Relaxed structures: ScZn4Ga2

In ScZn4Ga2, a fraction x of the Sc atoms was replaced by La. Every composition used one cell of 14 atoms with 2 of these sites, and the atoms and the lattice relaxed.

ScZn4Ga2 (P2/m), relaxed in r2SCAN:
{"group": "P2/m", "cell": {"a": 3.955, "b": 3.888, "c": 7.58, "beta": 104.79}, "sites": [["Ga", "2n", 0.4186, 0.5, 0.8389], ["Sc", "1a", 0, 0, 0], ["Zn", "2m", 0.3096, 0, 0.6204], ["Zn", "2n", 0.1835, 0.5, 0.3688]]}

ScZn4Ga2 (P2/m), relaxed in PBEsol:
{"group": "P2/m", "cell": {"a": 3.912, "b": 3.862, "c": 7.588, "beta": 104.68}, "sites": [["Ga", "2n", 0.4193, 0.5, 0.8397], ["Sc", "1a", 0, 0, 0], ["Zn", "2m", 0.3101, 0, 0.621], ["Zn", "2n", 0.1843, 0.5, 0.3698]]}

ScZn4Ga2 (P2/m), relaxed in r2SCAN+D3(BJ)-ATM:
{"group": "P2/m", "cell": {"a": 3.938, "b": 3.867, "c": 7.552, "beta": 104.88}, "sites": [["Ga", "2n", 0.4189, 0.5, 0.839], ["Sc", "1a", 0, 0, 0], ["Zn", "2m", 0.3097, 0, 0.6204], ["Zn", "2n", 0.1838, 0.5, 0.3688]]}

ScZn4Ga2 (P2/m), relaxed in HSE06:
{"group": "P2/m", "cell": {"a": 3.991, "b": 3.921, "c": 7.695, "beta": 104.48}, "sites": [["Ga", "2n", 0.4195, 0.5, 0.8409], ["Sc", "1a", 0, 0, 0], ["Zn", "2m", 0.3103, 0, 0.6222], ["Zn", "2n", 0.1813, 0.5, 0.3661]]}

LaScZn8Ga4 (C2/m), relaxed in r2SCAN:
{"group": "C2/m", "cell": {"a": 8.166, "b": 8.116, "c": 7.508, "beta": 105.86}, "sites": [["Ga", "8j", 0.2078, 0.2494, 0.8298], ["La", "2a", 0, 0, 0], ["Sc", "2b", 0, 0.5, 0], ["Zn", "4i", 0.1546, 0.5, 0.6172], ["Zn", "4i", 0.1548, 0, 0.6186], ["Zn", "8j", 0.0931, 0.2515, 0.3733]]}

LaScZn8Ga4 (C2/m), relaxed in PBEsol:
{"group": "C2/m", "cell": {"a": 8.091, "b": 8.029, "c": 7.496, "beta": 105.71}, "sites": [["Ga", "8j", 0.2081, 0.2498, 0.831], ["La", "2a", 0, 0, 0], ["Sc", "2b", 0, 0.5, 0], ["Zn", "4i", 0.1543, 0, 0.6194], ["Zn", "4i", 0.1551, 0.5, 0.6168], ["Zn", "8j", 0.0931, 0.2508, 0.3733]]}

LaScZn8Ga4 (C2/m), relaxed in r2SCAN+D3(BJ)-ATM:
{"group": "C2/m", "cell": {"a": 8.128, "b": 8.074, "c": 7.477, "beta": 105.86}, "sites": [["Ga", "8j", 0.2079, 0.2494, 0.83], ["La", "2a", 0, 0, 0], ["Sc", "2b", 0, 0.5, 0], ["Zn", "4i", 0.1546, 0.5, 0.6174], ["Zn", "4i", 0.1548, 0, 0.6186], ["Zn", "8j", 0.0932, 0.2516, 0.3734]]}

LaScZn8Ga4 (C2/m), relaxed in HSE06:
{"group": "C2/m", "cell": {"a": 8.23, "b": 8.173, "c": 7.619, "beta": 105.7}, "sites": [["Ga", "8j", 0.2086, 0.2496, 0.8324], ["La", "2a", 0, 0, 0], ["Sc", "2b", 0, 0.5, 0], ["Zn", "4i", 0.1549, 0, 0.6222], ["Zn", "4i", 0.156, 0.5, 0.6193], ["Zn", "8j", 0.0922, 0.2507, 0.3706]]}

LaZn4Ga2 (P2/m), relaxed in r2SCAN:
{"group": "P2/m", "cell": {"a": 4.235, "b": 4.205, "c": 7.373, "beta": 106.62}, "sites": [["Ga", "2n", 0.4114, 0.5, 0.8213], ["La", "1a", 0, 0, 0], ["Zn", "2m", 0.307, 0, 0.6143], ["Zn", "2n", 0.1862, 0.5, 0.3744]]}

LaZn4Ga2 (P2/m), relaxed in PBEsol:
{"group": "P2/m", "cell": {"a": 4.189, "b": 4.155, "c": 7.356, "beta": 106.5}, "sites": [["Ga", "2n", 0.4119, 0.5, 0.8231], ["La", "1a", 0, 0, 0], ["Zn", "2m", 0.3073, 0, 0.6147], ["Zn", "2n", 0.1864, 0.5, 0.3742]]}

LaZn4Ga2 (P2/m), relaxed in r2SCAN+D3(BJ)-ATM:
{"group": "P2/m", "cell": {"a": 4.215, "b": 4.184, "c": 7.344, "beta": 106.61}, "sites": [["Ga", "2n", 0.4113, 0.5, 0.8215], ["La", "1a", 0, 0, 0], ["Zn", "2m", 0.3071, 0, 0.6143], ["Zn", "2n", 0.1865, 0.5, 0.3747]]}

LaZn4Ga2 (P2/m), relaxed in HSE06:
{"group": "P2/m", "cell": {"a": 4.269, "b": 4.239, "c": 7.46, "beta": 106.55}, "sites": [["Ga", "2n", 0.4126, 0.5, 0.8239], ["La", "1a", 0, 0, 0], ["Zn", "2m", 0.3088, 0, 0.6179], ["Zn", "2n", 0.1848, 0.5, 0.3716]]}
